Computed properties of KBiNb2O6 (P4/mmm)

This crystal was modelled from KLaNb2O6 (P4/mmm; itself made from SrTiO3 by substitution) by replacing La by Bi.

PBE: plane-wave DFT (Quantum ESPRESSO), gave the structure
SevenNet-l3i5: machine-learned potential, relaxed for itself

Computing times, on virtual CPUs of a shared server
Method | k-points | One run
PBE (Quantum ESPRESSO) | 9×9×4 | 96 s on 8 CPUs
SCAN (VASP) | 9×9×4 | not given
SevenNet-l3i5 | n/a | under 1 s on 1 CPU
One run is the wall time to compute the 10-atom cell from scratch, at fixed geometry with those k-points, plus any analysis of its bands, orbitals and charges, which differs between methods.

A machine-learned potential finds that this structure, once disturbed, distorts and gains at least 32 meV per atom. The density of states is a broadened average over interpolated bands, and can be 20% or more from the value at the Fermi level itself.

The crystal is tetragonal (P4/mmm). Its primitive cell in extended XYZ format, in Å:
10
Lattice="0 0 4.0432 -4.0432 0 0 0 -8.1726 0" pbc="T T T"
O -2.022 -2.015 0
O 0 -2.015 2.022
O -2.022 0 2.022
O -2.022 -6.158 0
O 0 -6.158 2.022
O -2.022 -4.086 2.022
K 0 -4.086 0
Nb -2.022 -2.09 2.022
Nb -2.022 -6.083 2.022
Bi 0 0 0

Property | Method and value
Formation energy (eV/atom) | PBE gives −2.088, SevenNet-l3i5 gives −2.027
Volume per atom (Å³) | PBE gives 13.36, SevenNet-l3i5 gives 13.58
Bulk modulus (GPa) | SevenNet-l3i5 gives 155
Density of states at E_F (states/eV per atom) | PBE gives 0.44

It has no band gap in PBE, and the states at the Fermi level are mainly Nb d and Bi p.

At 0 K, SevenNet-l3i5 finds it unstable, with imaginary vibration at the zone centre (down to 94i cm⁻¹).